Relaxed structures: Pd4Cu3Sn2

In Pd4Cu3Sn2, a fraction x of the Sn atoms was replaced by In. Every composition used one cell of 9 atoms with 2 of these sites, and the atoms and the lattice relaxed.

Pd4Cu3Sn2 (C2/m), relaxed in HSEsol:
{"group": "C2/m", "cell": {"a": 8.139, "b": 4.058, "c": 8.13, "beta": 101.5}, "sites": [["Cu", "2a", 0, 0, 0], ["Cu", "4i", 0.1564, 0.5, 0.5486], ["Pd", "4i", 0.0107, 0, 0.3303], ["Pd", "4i", 0.1647, 0.5, 0.8908], ["Sn", "4i", 0.1767, 0.5, 0.2284]]}

Pd4Cu3InSn (Cm), relaxed in PBEsol:
{"group": "Cm", "cell": {"a": 8.234, "b": 4.033, "c": 8.163, "beta": 102.95}, "sites": [["Cu", "2a", 0.0018, 0, 0.0037], ["Cu", "2a", 0.1548, 0.5, 0.5478], ["Cu", "2a", 0.3444, 0, 0.4498], ["In", "2a", 0.1771, 0.5, 0.2281], ["Pd", "2a", 0.0112, 0, 0.3363], ["Pd", "2a", 0.1634, 0.5, 0.8891], ["Pd", "2a", 0.3375, 0, 0.107], ["Pd", "2a", 0.4877, 0.5, 0.6677], ["Sn", "2a", 0.3223, 0, 0.7703]]}

Pd4Cu3InSn (Cm), relaxed in HSEsol:
{"group": "Cm", "cell": {"a": 7.99, "b": 4.094, "c": 8.157, "beta": 99.47}, "sites": [["Cu", "2a", 0.0017, 0, 0.0041], ["Cu", "2a", 0.1571, 0.5, 0.5479], ["Cu", "2a", 0.3417, 0, 0.4497], ["In", "2a", 0.1746, 0.5, 0.2263], ["Pd", "2a", 0.0084, 0, 0.3347], ["Pd", "2a", 0.1651, 0.5, 0.8891], ["Pd", "2a", 0.3361, 0, 0.1052], ["Pd", "2a", 0.4904, 0.5, 0.6714], ["Sn", "2a", 0.3249, 0, 0.7717]]}

Pd4Cu3InSn (Cm), relaxed in HSE06:
{"group": "Cm", "cell": {"a": 8.069, "b": 4.141, "c": 8.268, "beta": 99.31}, "sites": [["Cu", "2a", 0.0017, 0, 0.0041], ["Cu", "2a", 0.1575, 0.5, 0.5479], ["Cu", "2a", 0.3415, 0, 0.45], ["In", "2a", 0.1743, 0.5, 0.2254], ["Pd", "2a", 0.0083, 0, 0.3345], ["Pd", "2a", 0.1653, 0.5, 0.8887], ["Pd", "2a", 0.3358, 0, 0.105], ["Pd", "2a", 0.4905, 0.5, 0.6719], ["Sn", "2a", 0.3251, 0, 0.7725]]}

Pd4Cu3In2 (C2/m), relaxed in HSEsol:
{"group": "C2/m", "cell": {"a": 8.084, "b": 4.079, "c": 8.12, "beta": 100.96}, "sites": [["Cu", "2a", 0, 0, 0], ["Cu", "4i", 0.1553, 0.5, 0.5516], ["In", "4i", 0.1772, 0.5, 0.2282], ["Pd", "4i", 0.012, 0, 0.334], ["Pd", "4i", 0.1625, 0.5, 0.8911]]}

Pd4Cu3In2 (C2/m), relaxed in HSE06:
{"group": "C2/m", "cell": {"a": 8.166, "b": 4.133, "c": 8.222, "beta": 100.75}, "sites": [["Cu", "2a", 0, 0, 0], ["Cu", "4i", 0.1555, 0.5, 0.5518], ["In", "4i", 0.177, 0.5, 0.2276], ["Pd", "4i", 0.012, 0, 0.3337], ["Pd", "4i", 0.1627, 0.5, 0.891]]}
